CaNaSCl (R3m)

CaNaSCl was built from CaTlSCl (R3m) by replacing Tl by Na.

Method
r2SCAN+rVV10: meta-GGA DFT (our DFT code), gave the structure
HSE06: hybrid DFT (our DFT code), at the r2SCAN+rVV10 geometry
rVV10: plane-wave DFT (our DFT code), relaxed for itself

Computing times, on virtual CPUs of a shared AMD EPYC server
Method | k-points | One run
r2SCAN+rVV10 (our DFT code) | 8×8×8 | 43 s on 1 CPU
r2SCAN+rVV10 (VASP) | 8×8×8 | not given
rVV10 (our DFT code) | 8×8×8 | 26 s on 1 CPU
HSE06 (our DFT code) | 5×5×5 | 35 s on 1 CPU
DD-PBE0 (our DFT code) | 5×5×5 | 49 s on 1 CPU
RPA@r2SCAN (VASP) | n/a | not given
One run is the wall time to compute the 4-atom cell from scratch, at fixed geometry with those k-points, plus any analysis of its bands, orbitals and charges, which differs between methods. One run of DD-PBE0 (our DFT code) leaves out the run for its permittivity. The RPA's time for a cell covers about twenty starts of its program, on the primitive cell and several k-meshes, which count as one run.

A machine-learned potential finds that this structure, once disturbed, distorts and gains at least 32 meV per atom. The formation energy's elemental references include the S8 molecule.

Structure
data_CaNaSCl
_symmetry_space_group_name_H-M 'R3m'
_symmetry_Int_Tables_number 160
_cell_length_a 4.005
_cell_length_b 4.005
_cell_length_c 20.673
_cell_angle_alpha 90
_cell_angle_beta 90
_cell_angle_gamma 120
loop_
_atom_site_label
_atom_site_fract_x
_atom_site_fract_y
_atom_site_fract_z
S1 0 0 0.4022
Cl1 0 0 0.2224
Ca1 0 0 0.804
Na1 0 0 0.9928

Properties
Property | Method and value
Band gap (eV) | r2SCAN+rVV10 gives 3.75, HSE06 gives 4.27, rVV10 gives 2.91
Formation energy (eV/atom) | r2SCAN+rVV10 gives −2.197, rVV10 gives −2.059
Volume per atom (Å³) | r2SCAN+rVV10 gives 23.94, rVV10 gives 24.31
Harmonic-mean electron mass (m_e) | r2SCAN+rVV10 gives 0.399, rVV10 gives 0.366
Highest TO phonon at Γ (cm⁻¹) | r2SCAN+rVV10 gives 290, rVV10 gives 280

In r2SCAN+rVV10 the gap is nearly direct; the valence edge is mainly S p. The hybrid DD-PBE0 in our DFT code disagrees on the band gap, giving 5.38 eV.

Stability
At 0 K, r2SCAN+rVV10 finds no imaginary vibration at the zone centre, though rVV10 finds it unstable against strain. The RPA's numerical error is about 5 meV per atom in a crystal with a clear gap and 15 in one without, or at times three times that, so it doesn't resolve smaller differences. In RPA@r2SCAN (VASP), at the r2SCAN+rVV10 geometry, this crystal's formation energy from the elements is −2.182 eV/atom.